Gd3AuB4 (Immm)

The starting structure is that of Sc3RhC4 (C2/m), with Sc replaced by Gd, C replaced by B, and Rh replaced by Au.

Method
VASP relaxed the atoms and the lattice in PBE+U, with PBE PAW potentials (B, Gd, Au), a 520 eV cutoff, Gaussian smearing of 0.1 eV, U = 6 eV on Gd f and 5×5×4 k-points along the computed cell's own vectors. The spins are collinear and spin–orbit coupling is left out, so no moment has an orbital part. An atom's moment is the part within a sphere round it, so the atoms' moments needn't add up to the cell's. In a test, a search of spin orders like the one below ended with antiparallel spins for three in four known antiferromagnets, and with parallel ones for seven in eight ferromagnets.

Computing times, on virtual CPUs of a shared Intel Xeon server
Method | k-points | Work | Runs | Total CPU time
PBE+U (VASP) | 5×5×4 | 1 cell of 16 atoms, relaxed | 4 | 8.6 h
A total includes any relaxation, mostly from another method's geometry, and further runs for band edges, spin states, other properties or references, whose cells and meshes can differ.

The PBE+U formation energy is against the pure elements, each relaxed by the same method, and has no fitted corrections. In a test on known compounds, such values lay typically 0.05 eV per atom from measured enthalpies, and over 0.18 in one case of ten. It doesn't show whether the crystal is stable against other compounds.

Results
Property | Method and value
Net spin moment of the 16-atom cell | PBE+U gives 44.15 μB
Formation energy | PBE+U gives −0.181 eV/atom
Volume | PBE+U gives 16.98 Å³ per atom

In PBE+U the state given has parallel spins, and no gap or one of under 0.1 eV. Its spins started with sizes of 7 μB on Gd. The crystal was first relaxed from a start with parallel spins, and two other patterns of signs were then tried at that geometry. The first state is the one given. The nearest other had antiparallel spins that don't cancel, with a net moment of 29.46 μB for this cell, and lay 8 meV per atom of Gd above it. So small a difference leaves the true order open. The relaxation kept the symmetry of the atoms and their starting spins. Any distortions of under 0.02 Å were then averaged out. The crystal started in the space group C2/m and ended in Immm.

Structure
The crystal is orthorhombic (Immm). Its 16-atom cell in fractional coordinates:
a, b, c = 7.591, 7.591, 6.373 Å; α, β, γ = 95.75°, 95.75°, 130.36°
B 0.7976 0.0419 0.5803
B 0.5419 0.2976 0.0803
B 0.9581 0.2024 0.4197
B 0.2024 0.9581 0.4197
B 0.4581 0.7024 0.9197
B 0.7024 0.4581 0.9197
B 0.2976 0.5419 0.0803
B 0.0419 0.7976 0.5803
Gd 0.25 0.25 0.75
Gd 0.19 0.81 0
Gd 0.69 0.31 0.5
Gd 0.75 0.75 0.25
Gd 0.31 0.69 0.5
Gd 0.81 0.19 0
Au 0.75 0.75 0.75
Au 0.25 0.25 0.25

Spin moments in μB, in the same order of atoms:
PBE+U: −0.01 −0.01 −0.01 −0.01 −0.01 −0.01 −0.01 −0.01 6.94 6.96 6.96 6.94 6.96 6.96 0.03 0.03